Relaxed structures: Li2TaNbO6

A uniaxial stress strained Li2TaNbO6 along [11-20]. Positive strain is tensile. The atoms and the rest of the lattice relaxed, so that the only stress is the imposed one.

Li2TaNbO6 (R3), -0.8% uniaxial strain along [11-20], relaxed in PBEsol (VASP):
10
Lattice="-2.5486 -4.6073 -1.4853 2.5482 -4.6071 -1.4853 -0.0001 -4.6073 2.9708" pbc="T T T"
Nb 0.005 -9.205 -2.962
O 0.638 -8.271 -1.442
O -0.997 -5.977 -1.331
O 1.642 -5.971 -0.209
Li -0.004 -9.918 -0.001
Ta -0.005 -6.91 0.008
Li 0.003 -2.963 -0.002
O -1.554 -8.279 0.162
O 0.914 -8.274 1.274
O -0.645 -5.97 1.534

Li2TaNbO6 (R3), +0.8% uniaxial strain along [11-20], relaxed in PBEsol (VASP):
10
Lattice="-2.5892 -4.5885 -1.4813 2.5898 -4.5888 -1.4812 0.0003 -4.5886 2.9624" pbc="T T T"
O 0.633 -8.243 -1.433
O -1.017 -5.941 -1.315
O 1.657 -5.947 -0.213
Li 0.004 -9.89 0
Ta 0.005 -6.88 -0.008
Li -0.003 -2.961 0.002
O -1.573 -8.234 0.175
O 0.941 -8.24 1.266
Nb 2.585 -9.166 1.473
O -0.638 -5.949 1.535

Li2TaNbO6 (R3), +1.6% uniaxial strain along [11-20], relaxed in PBEsol (VASP):
10
Lattice="-2.6096 -4.5797 -1.4804 2.6105 -4.5802 -1.4802 0.0006 -4.5792 2.9582" pbc="T T T"
O 0.63 -8.23 -1.43
O -1.025 -5.924 -1.309
O 1.664 -5.936 -0.216
Li 0.007 -9.876 -0.002
Ta 0.009 -6.865 -0.017
Li -0.005 -2.958 0.003
O -1.584 -8.211 0.18
O 0.955 -8.223 1.261
Nb 2.601 -9.146 1.462
O -0.634 -5.939 1.535

Li2TaNbO6 (R3), +1.6% uniaxial strain along [11-20], other dimensions held, relaxed in PBEsol (VASP):
10
Lattice="-2.6101 -4.5976 -1.4832 2.6101 -4.5976 -1.4832 0 -4.5976 2.9664" pbc="T T T"
O 0.623 -8.262 -1.434
O -1.028 -5.95 -1.306
O 1.66 -5.959 -0.22
Li 0.005 -9.913 0
Ta 0.007 -6.892 -0.014
Li -0.004 -2.966 0.003
O -1.583 -8.246 0.188
O 0.957 -8.256 1.26
Nb 2.602 -9.182 1.469
O -0.63 -5.963 1.537
